Relaxed structures: LaSb2

Biaxial strain was applied to LaSb2 in the (001) plane. Positive strain is tensile. The atoms and the rest of the lattice relaxed, so that the only stress is the imposed one.

LaSb2 (Cmcm), unstable to distortion according to a learned potential, relaxed in PBEsol (GPAW):
{"group": "Cmcm", "cell": {"a": 4.472, "b": 17.212, "c": 4.424}, "sites": [["La", "4c", 0, 0.1044, 0.75], ["Sb", "4c", 0, 0.2499, 0.25], ["Sb", "4c", 0, 0.4366, 0.75]]}

LaSb2 (Cmcm), -1% biaxial strain in the (001) plane, relaxed in PBEsol (GPAW):
{"group": "Cmcm", "cell": {"a": 4.427, "b": 17.04, "c": 4.466}, "sites": [["La", "4c", 0, 0.1039, 0.25], ["Sb", "4c", 0, 0.2495, 0.75], ["Sb", "4c", 0, 0.4365, 0.25]]}

LaSb2 (Cmcm), -0.5% biaxial strain in the (001) plane, relaxed in PBEsol (GPAW):
{"group": "Cmcm", "cell": {"a": 4.449, "b": 17.126, "c": 4.445}, "sites": [["La", "4c", 0, 0.1042, 0.75], ["Sb", "4c", 0, 0.2497, 0.25], ["Sb", "4c", 0, 0.4365, 0.75]]}

LaSb2 (Cmcm), +0.5% biaxial strain in the (001) plane, relaxed in PBEsol (GPAW):
{"group": "Cmcm", "cell": {"a": 4.494, "b": 17.298, "c": 4.403}, "sites": [["La", "4c", 0, 0.1047, 0.75], ["Sb", "4c", 0, 0.2501, 0.25], ["Sb", "4c", 0, 0.4366, 0.75]]}

LaSb2 (Cmcm), +1% biaxial strain in the (001) plane, relaxed in PBEsol (GPAW):
{"group": "Cmcm", "cell": {"a": 4.516, "b": 17.384, "c": 4.382}, "sites": [["La", "4c", 0, 0.1049, 0.75], ["Sb", "4c", 0, 0.2503, 0.25], ["Sb", "4c", 0, 0.4367, 0.75]]}

LaSb2 (Cmcm), +1% biaxial strain in the (001) plane, other dimensions held, relaxed in PBEsol (GPAW):
{"group": "Cmcm", "cell": {"a": 4.516, "b": 17.384, "c": 4.424}, "sites": [["La", "4c", 0, 0.1049, 0.75], ["Sb", "4c", 0, 0.2501, 0.25], ["Sb", "4c", 0, 0.4368, 0.75]]}
